Relaxed structures: LiAg2SbSe4

In LiAg2SbSe4, one Ag atom in 8 (site 2 of 2) was replaced by Zn, Cd or Au. All runs used one cell of 32 atoms, in which the atoms and the lattice relaxed.

Zn substituting for Ag (site 2 of 2) in LiAg2SbSe4 (I-4), 1 in 8, relaxed in r2SCAN (VASP):
{"group": "I-4", "cell": {"a": 8.455, "c": 23.756}, "sites": [["Ag", "2a", 0, 0, 0], ["Ag", "2b", 0, 0, 0.5], ["Ag", "2c", 0, 0.5, 0.25], ["Ag", "8g", 0.2457, 0.7471, 0.6256], ["Li", "8g", 0.2441, 0.2546, 0.625], ["Sb", "4e", 0, 0, 0.2513], ["Sb", "4f", 0, 0.5, 0.0028], ["Se", "8g", 0.0064, 0.2618, 0.5607], ["Se", "8g", 0.0064, 0.7388, 0.8102], ["Se", "8g", 0.0066, 0.2572, 0.0649], ["Se", "8g", 0.0082, 0.7587, 0.3146], ["Zn", "2d", 0, 0.5, 0.75]]}

Zn substituting for Ag (site 2 of 2) in LiAg2SbSe4 (I-4), 1 in 8, relaxed in PBEsol (VASP):
{"group": "I-4", "cell": {"a": 8.368, "c": 23.579}, "sites": [["Ag", "2a", 0, 0, 0], ["Ag", "2b", 0, 0, 0.5], ["Ag", "2c", 0, 0.5, 0.25], ["Ag", "8g", 0.2457, 0.7478, 0.6265], ["Li", "8g", 0.2451, 0.2543, 0.6241], ["Sb", "4e", 0, 0, 0.2514], ["Sb", "4f", 0, 0.5, 0.0026], ["Se", "8g", 0.0034, 0.2527, 0.0653], ["Se", "8g", 0.0037, 0.2573, 0.5616], ["Se", "8g", 0.006, 0.7375, 0.8112], ["Se", "8g", 0.008, 0.754, 0.3151], ["Zn", "2d", 0, 0.5, 0.75]]}

Cd substituting for Ag (site 2 of 2) in LiAg2SbSe4 (I-4), 1 in 8, spin-polarized, relaxed in r2SCAN (VASP):
{"group": "I-4", "cell": {"a": 8.551, "c": 23.596}, "sites": [["Ag", "2a", 0, 0, 0], ["Ag", "2b", 0, 0, 0.5], ["Ag", "2c", 0, 0.5, 0.25], ["Ag", "8g", 0.246, 0.2472, 0.3764], ["Cd", "2d", 0, 0.5, 0.75], ["Li", "8g", 0.2491, 0.7504, 0.3765], ["Sb", "4e", 0, 0, 0.2518], ["Sb", "4f", 0, 0.5, 0.0007], ["Se", "8g", 0.0054, 0.7567, 0.8148], ["Se", "8g", 0.0059, 0.259, 0.0632], ["Se", "8g", 0.0078, 0.2601, 0.562], ["Se", "8g", 0.0079, 0.757, 0.3141]]}

Cd substituting for Ag (site 2 of 2) in LiAg2SbSe4 (I-4), 1 in 8, spin-polarized, relaxed in PBEsol (VASP):
{"group": "I-4", "cell": {"a": 8.456, "c": 23.434}, "sites": [["Ag", "2a", 0, 0, 0], ["Ag", "2b", 0, 0, 0.5], ["Ag", "2c", 0, 0.5, 0.25], ["Ag", "8g", 0.2458, 0.2478, 0.3762], ["Cd", "2d", 0, 0.5, 0.75], ["Li", "8g", 0.2492, 0.7501, 0.3765], ["Sb", "4e", 0, 0, 0.2526], ["Sb", "4f", 0, 0.5, 0.0005], ["Se", "8g", 0.0037, 0.756, 0.8156], ["Se", "8g", 0.0042, 0.2543, 0.0636], ["Se", "8g", 0.0058, 0.2552, 0.5629], ["Se", "8g", 0.0068, 0.7509, 0.3148]]}

Au substituting for Ag (site 2 of 2) in LiAg2SbSe4 (I-4), 1 in 8, relaxed in r2SCAN (VASP):
{"group": "I-4", "cell": {"a": 8.519, "c": 23.466}, "sites": [["Ag", "2a", 0, 0, 0], ["Ag", "2b", 0, 0, 0.5], ["Ag", "2c", 0, 0.5, 0.25], ["Ag", "8g", 0.2483, 0.2495, 0.8752], ["Au", "2d", 0, 0.5, 0.75], ["Li", "8g", 0.2479, 0.2507, 0.6253], ["Sb", "4e", 0, 0, 0.2505], ["Sb", "4f", 0, 0.5, 0.0005], ["Se", "8g", 0.0064, 0.7569, 0.812], ["Se", "8g", 0.0064, 0.7605, 0.3135], ["Se", "8g", 0.0065, 0.2611, 0.5629], ["Se", "8g", 0.0081, 0.2602, 0.0635]]}

Au substituting for Ag (site 2 of 2) in LiAg2SbSe4 (I-4), 1 in 8, relaxed in PBEsol (VASP):
{"group": "I-4", "cell": {"a": 8.416, "c": 23.364}, "sites": [["Ag", "2a", 0, 0, 0], ["Ag", "2b", 0, 0, 0.5], ["Ag", "2c", 0, 0.5, 0.25], ["Ag", "8g", 0.2493, 0.2495, 0.8755], ["Au", "2d", 0, 0.5, 0.75], ["Li", "8g", 0.2479, 0.2507, 0.6256], ["Sb", "4e", 0, 0, 0.2503], ["Sb", "4f", 0, 0.5, 0.0004], ["Se", "8g", 0.004, 0.7524, 0.8129], ["Se", "8g", 0.0047, 0.7557, 0.314], ["Se", "8g", 0.0052, 0.2562, 0.5635], ["Se", "8g", 0.0068, 0.2553, 0.0641]]}
